Relaxed structures: YZn5

The amount of Lu in YZn5 was varied, by putting it in place of one Y atom in cells of 36 and 24 atoms. In each cell the atoms and the lattice relaxed.

YZn5 (P6/mmm), relaxed in PBE (VASP):
{"group": "P6/mmm", "cell": {"a": 5.318, "c": 4.203}, "sites": [["Y", "1a", 0, 0, 0], ["Zn", "2c", "1/3", "2/3", 0], ["Zn", "3g", 0, 0.5, 0.5]]}

Lu substituting for Y in YZn5 (P6/mmm), 16.7% Lu, relaxed in PBE (VASP):
{"group": "R-3m", "cell": {"a": 9.191, "c": 25.226}, "sites": [["Lu", "3a", 0, 0, 0], ["Y", "3b", 0, 0, 0.5], ["Y", "6c", 0, 0, 0.1666], ["Y", "6c", 0, 0, 0.3333], ["Zn", "18f", 0, 0.3291, 0], ["Zn", "18g", 0, 0.3328, 0.5], ["Zn", "18h", 0, 0.5, 0.9173], ["Zn", "18h", 0.0003, 0.5002, 0.2499], ["Zn", "18h", 0.0004, 0.5002, 0.4169]]}

Lu substituting for Y in YZn5 (P6/mmm), 25% Lu, relaxed in PBE (VASP):
{"group": "Fmmm", "cell": {"a": 8.382, "b": 10.608, "c": 18.407}, "sites": [["Lu", "4a", 0, 0, 0], ["Y", "4b", 0, 0, 0.5], ["Y", "8c", 0, 0.25, 0.25], ["Zn", "8d", 0.25, 0, 0.25], ["Zn", "8e", 0.25, 0.25, 0], ["Zn", "8i", 0, 0, 0.1648], ["Zn", "8i", 0, 0, 0.333], ["Zn", "16m", 0, 0.2467, 0.0826], ["Zn", "32p", 0.2484, 0.125, 0.3752]]}
